Relaxed structures: Ta3VN4

One point defect at a time was put into Ta3VN4: Ta vacancy (site 2 of 2); N interstitial; O interstitial. The perfect cell has 32 atoms. Its lattice was held, and the atoms relaxed.

Ta3VN4 (P-6m2), relaxed in r2SCAN+D3(BJ)-ATM:
{"group": "P-6m2", "cell": {"a": 2.894, "c": 11.264}, "sites": [["N", "2i", "2/3", "1/3", 0.1159], ["N", "2i", "2/3", "1/3", 0.3717], ["Ta", "1b", 0, 0, 0.5], ["Ta", "2g", 0, 0, 0.2429], ["V", "1a", 0, 0, 0]]}

A neutral Ta vacancy (site 2 of 2) in Ta3VN4 (P-6m2), 32-atom cell, spin-polarized, relaxed in r2SCAN:
{"group": "P-6m2", "cell": {"a": 5.799, "c": 11.282}, "sites": [["N", "2g", 0, 0, 0.1157], ["N", "2g", 0, 0, 0.3766], ["N", "6n", 0.015, 0.5075, 0.3708], ["N", "6n", 0.5016, 0.0032, 0.1174], ["Ta", "2i", "2/3", "1/3", 0.2556], ["Ta", "3k", 0.1732, 0.3465, 0.5], ["Ta", "6n", 0.168, 0.3359, 0.2437], ["V", "1e", "2/3", "1/3", 0], ["V", "3j", 0.1662, 0.3325, 0]]}

A neutral Ta vacancy (site 2 of 2) in Ta3VN4 (P-6m2), 32-atom cell, spin-polarized, relaxed in PBEsol:
{"group": "P-6m2", "cell": {"a": 5.771, "c": 11.231}, "sites": [["N", "2g", 0, 0, 0.1152], ["N", "2g", 0, 0, 0.3758], ["N", "6n", 0.0151, 0.5075, 0.3705], ["N", "6n", 0.5016, 0.0032, 0.1169], ["Ta", "2i", "2/3", "1/3", 0.2551], ["Ta", "3k", 0.1727, 0.3453, 0.5], ["Ta", "6n", 0.1679, 0.3358, 0.2437], ["V", "1e", "2/3", "1/3", 0], ["V", "3j", 0.1663, 0.3326, 0]]}

A neutral Ta vacancy (site 2 of 2) in Ta3VN4 (P-6m2), 32-atom cell, spin-polarized, relaxed in r2SCAN+D3(BJ)-ATM:
{"group": "P-6m2", "cell": {"a": 5.787, "c": 11.264}, "sites": [["N", "2g", 0, 0, 0.1155], ["N", "2g", 0, 0, 0.3765], ["N", "6n", 0.0147, 0.5073, 0.3709], ["N", "6n", 0.5016, 0.0032, 0.1172], ["Ta", "2i", "2/3", "1/3", 0.2555], ["Ta", "3k", 0.1731, 0.3463, 0.5], ["Ta", "6n", 0.168, 0.3359, 0.2437], ["V", "1e", "2/3", "1/3", 0], ["V", "3j", 0.1663, 0.3325, 0]]}

A neutral N interstitial in Ta3VN4 (P-6m2), 32-atom cell, relaxed in r2SCAN:
{"group": "P3m1", "cell": {"a": 5.799, "c": 11.282}, "sites": [["N", "1c", "2/3", "1/3", 0.1363], ["N", "1c", "2/3", "1/3", 0.3761], ["N", "1c", "2/3", "1/3", 0.6234], ["N", "1c", "2/3", "1/3", 0.835], ["N", "1c", "2/3", "1/3", 0.948], ["N", "3d", 0.1646, 0.3292, 0.8854], ["N", "3d", 0.1659, 0.3319, 0.1229], ["N", "3d", 0.1673, 0.3347, 0.3753], ["N", "3d", 0.1674, 0.3349, 0.6264], ["Ta", "1b", "1/3", "2/3", 0.247], ["Ta", "1b", "1/3", "2/3", 0.5017], ["Ta", "1b", "1/3", "2/3", 0.7587], ["Ta", "3d", 0.3241, 0.162, 0.7508], ["Ta", "3d", 0.3331, 0.1665, 0.2498], ["Ta", "3d", 0.3336, 0.1668, 0.5007], ["V", "1b", "1/3", "2/3", 0.0032], ["V", "3d", 0.3193, 0.1597, 0.0122]]}

A neutral N interstitial in Ta3VN4 (P-6m2), 32-atom cell, relaxed in PBEsol:
{"group": "P3m1", "cell": {"a": 5.771, "c": 11.231}, "sites": [["N", "1c", "2/3", "1/3", 0.1354], ["N", "1c", "2/3", "1/3", 0.376], ["N", "1c", "2/3", "1/3", 0.6239], ["N", "1c", "2/3", "1/3", 0.8353], ["N", "1c", "2/3", "1/3", 0.9484], ["N", "3d", 0.1644, 0.3288, 0.8858], ["N", "3d", 0.1662, 0.3324, 0.1225], ["N", "3d", 0.1674, 0.3348, 0.3753], ["N", "3d", 0.1677, 0.3354, 0.6265], ["Ta", "1b", "1/3", "2/3", 0.2469], ["Ta", "1b", "1/3", "2/3", 0.5017], ["Ta", "1b", "1/3", "2/3", 0.7589], ["Ta", "3d", 0.3237, 0.1619, 0.751], ["Ta", "3d", 0.333, 0.1665, 0.2496], ["Ta", "3d", 0.3336, 0.1668, 0.5007], ["V", "1b", "1/3", "2/3", 0.0032], ["V", "3d", 0.3189, 0.1595, 0.0119]]}

A neutral N interstitial in Ta3VN4 (P-6m2), 32-atom cell, relaxed in r2SCAN+D3(BJ)-ATM:
{"group": "P3m1", "cell": {"a": 5.787, "c": 11.264}, "sites": [["N", "1c", "2/3", "1/3", 0.136], ["N", "1c", "2/3", "1/3", 0.3761], ["N", "1c", "2/3", "1/3", 0.6235], ["N", "1c", "2/3", "1/3", 0.8351], ["N", "1c", "2/3", "1/3", 0.9481], ["N", "3d", 0.1646, 0.3291, 0.8856], ["N", "3d", 0.166, 0.332, 0.1228], ["N", "3d", 0.1673, 0.3347, 0.3753], ["N", "3d", 0.1675, 0.3349, 0.6264], ["Ta", "1b", "1/3", "2/3", 0.2469], ["Ta", "1b", "1/3", "2/3", 0.5017], ["Ta", "1b", "1/3", "2/3", 0.7588], ["Ta", "3d", 0.324, 0.162, 0.7508], ["Ta", "3d", 0.3331, 0.1665, 0.2497], ["Ta", "3d", 0.3336, 0.1668, 0.5007], ["V", "1b", "1/3", "2/3", 0.0032], ["V", "3d", 0.3192, 0.1596, 0.0121]]}

A neutral O interstitial in Ta3VN4 (P-6m2), 32-atom cell, relaxed in r2SCAN:
33
Lattice="5.7988 0 0 -2.8994 5.0219 0 0 0 11.282" pbc="T T T"
V 0.016 0.033 0.017
V 2.927 0.033 0.021
V -1.429 2.538 0.03
V 1.469 2.532 0.016
N 1.47 0.865 1.312
N 4.373 0.862 1.309
N 0.023 3.374 1.316
N 2.916 3.376 1.314
Ta 0.019 0.027 2.731
Ta 2.924 0.028 2.729
Ta -1.428 2.535 2.726
Ta 1.47 2.532 2.734
N 1.467 0.86 4.167
N 4.373 0.854 4.182
N 0.037 3.376 4.152
N 2.915 3.379 4.164
Ta 1.485 2.513 5.642
Ta -1.412 2.612 5.551
Ta -2.882 4.995 5.614
Ta -0.009 5.008 5.595
N 4.287 0.209 7.092
N 1.462 0.829 7.09
O 4.719 1.5 7.119
N 2.959 3.33 7.09
N 0.021 3.405 7.092
Ta 1.485 2.519 8.553
Ta -2.887 5.011 8.57
Ta -0.009 5.013 8.596
Ta -1.418 2.63 8.661
N 1.466 0.869 10.01
N 4.375 0.855 9.991
N 0.048 3.381 10.026
N 2.91 3.394 10.014

A neutral O interstitial in Ta3VN4 (P-6m2), 32-atom cell, relaxed in PBEsol:
33
Lattice="5.771 0 0 -2.8855 4.9978 0 0 0 11.2306" pbc="T T T"
V 0.015 0.034 0.017
V 2.912 0.035 0.021
V -1.424 2.527 0.029
V 1.461 2.522 0.016
N 1.461 0.862 1.301
N 4.351 0.859 1.299
N 0.021 3.359 1.305
N 2.902 3.361 1.303
Ta 0.018 0.028 2.718
Ta 2.908 0.029 2.715
Ta -1.423 2.524 2.713
Ta 1.462 2.521 2.72
N 1.457 0.858 4.146
N 0.036 3.359 4.134
N 2.9 3.365 4.144
N 4.35 0.851 4.16
Ta -1.406 2.595 5.528
Ta 1.477 2.503 5.616
Ta -2.871 4.974 5.589
Ta -0.012 4.986 5.567
N 4.26 0.195 7.06
N 1.461 0.826 7.058
O 4.736 1.474 7.088
N 2.948 3.306 7.058
N 0.019 3.386 7.061
Ta 1.478 2.509 8.516
Ta -2.877 4.993 8.53
Ta -1.413 2.616 8.62
Ta -0.013 4.992 8.56
N 1.457 0.868 9.971
N 4.352 0.854 9.955
N 0.047 3.364 9.984
N 2.895 3.381 9.973

A neutral O interstitial in Ta3VN4 (P-6m2), 32-atom cell, relaxed in r2SCAN+D3(BJ)-ATM:
33
Lattice="5.7873 0 0 -2.8937 5.012 0 0 0 11.2643" pbc="T T T"
V 0.016 0.033 0.017
V 2.921 0.033 0.021
V -1.427 2.533 0.029
V 1.466 2.528 0.016
N 1.466 0.864 1.309
N 4.364 0.86 1.306
N 0.022 3.368 1.312
N 2.91 3.37 1.31
Ta 0.019 0.027 2.727
Ta 2.918 0.028 2.724
Ta -1.426 2.531 2.721
Ta 1.467 2.528 2.729
N 0.036 3.37 4.146
N 1.463 0.859 4.16
N 4.364 0.853 4.176
N 2.91 3.374 4.157
Ta -1.409 2.606 5.542
Ta 1.482 2.509 5.633
Ta -2.877 4.987 5.606
Ta -0.009 4.999 5.586
N 4.277 0.206 7.083
N 1.461 0.827 7.079
O 4.719 1.493 7.107
N 2.954 3.322 7.079
N 0.02 3.398 7.081
Ta 1.482 2.514 8.54
Ta -1.415 2.624 8.646
Ta -2.882 5.002 8.557
Ta -0.01 5.004 8.584
N 1.463 0.867 9.996
N 4.366 0.853 9.977
N 0.047 3.374 10.011
N 2.904 3.387 10
